Crystal record: Mn2SiO5 (Cmc21)

The starting structure is that of Bi2SiO5 (Cmc21), with Bi replaced by Mn.

Method
VASP relaxed the atoms and the lattice in PBE+U, with PBE PAW potentials (O, Si, Mn_pv), a 520 eV cutoff, Gaussian smearing of 0.05 eV, U = 3.9 eV on Mn d and 5×5×5 k-points along the computed cell's own vectors. r2SCAN was run once at that geometry, with no U, from the same starting spins. The spins are collinear and spin–orbit coupling is left out, so no moment has an orbital part. An atom's moment is the part within a sphere round it, so the atoms' moments needn't add up to the cell's. In a test, such moments on V to Ni lay typically 0.2 to 0.4 μB from measured ordered moments. In a test, a search of spin orders like the one below ended with antiparallel spins for three in four known antiferromagnets, and with parallel ones for seven in eight ferromagnets.

Computing times, on virtual CPUs of a shared server
Method | k-points | Work | Runs | Total CPU time
PBE+U (VASP) | 5×5×5 | 1 cell of 16 atoms, relaxed | 4 | 44 min
r2SCAN (VASP) | 5×5×5 | 1 cell of 16 atoms, fixed geometry | 1 | 27 min
A total includes any relaxation, mostly from another method's geometry, and further runs for band edges, spin states, other properties or references, whose cells and meshes can differ.

The PBE+U formation energy is against the pure elements, each relaxed by the same method but with no U on Mn. It includes the fitted corrections of Wang et al. (2021) that the Materials Project uses: −0.687 eV for each O and −1.668 eV for each Mn. In a test on known compounds, such values lay typically 0.05 eV per atom from measured enthalpies, and over 0.18 in one case of ten. It doesn't show whether the crystal is stable against other compounds.

Structure
The crystal is orthorhombic (Cmc21). Its 16-atom cell in JSON:
{"lattice_angstrom": [[7.2257, -2.2842, 0.0], [7.2257, 2.2842, 0.0], [0.0, 0.0, 5.2184]], "species": ["O", "O", "O", "O", "O", "O", "O", "O", "O", "O", "Si", "Si", "Mn", "Mn", "Mn", "Mn"], "fractional": [[0.2117, 0.3712, 0.4863], [0.7883, 0.6288, 0.9863], [0.3712, 0.2117, 0.9863], [0.6288, 0.7883, 0.4863], [0.818, 0.9919, 0.365], [0.182, 0.0081, 0.865], [0.5186, 0.4814, 0.6124], [0.4814, 0.5186, 0.1124], [0.0081, 0.182, 0.365], [0.9919, 0.818, 0.865], [0.7211, 0.2789, 0.3464], [0.2789, 0.7211, 0.8464], [0.5937, 0.0667, 0.6684], [0.4063, 0.9333, 0.1684], [0.0667, 0.5937, 0.1684], [0.9333, 0.4063, 0.6684]]}

Spin moments in μB, in the same order of atoms:
PBE+U: −0.13 −0.13 −0.13 −0.13 −0.02 −0.02 0.02 0.02 −0.02 −0.02 0.00 0.00 4.01 4.01 4.01 4.01
r2SCAN: −0.03 −0.03 −0.03 −0.03 0.01 0.01 0.03 0.03 0.01 0.01 0.00 0.00 3.85 3.85 3.85 3.85

Results
Property | Method and value
Net spin moment of the 16-atom cell | PBE+U gives 16.00 μB, r2SCAN gives 15.99 μB
Formation energy | PBE+U gives −2.319 eV/atom
Volume | PBE+U gives 10.77 Å³ per atom

In PBE+U the state given has parallel spins, and a gap at the computed k-points. Its spins started with sizes of 5 μB on Mn. The crystal was first relaxed from a start with parallel spins, and two other patterns of signs were then tried at that geometry. The first state is the one given. The nearest other had antiparallel spins that cancel, and lay 52 meV per atom of Mn above it. An order that wasn't tried may lie lower. The relaxation kept the symmetry of the atoms and their starting spins. Any distortions of under 0.02 Å were then averaged out.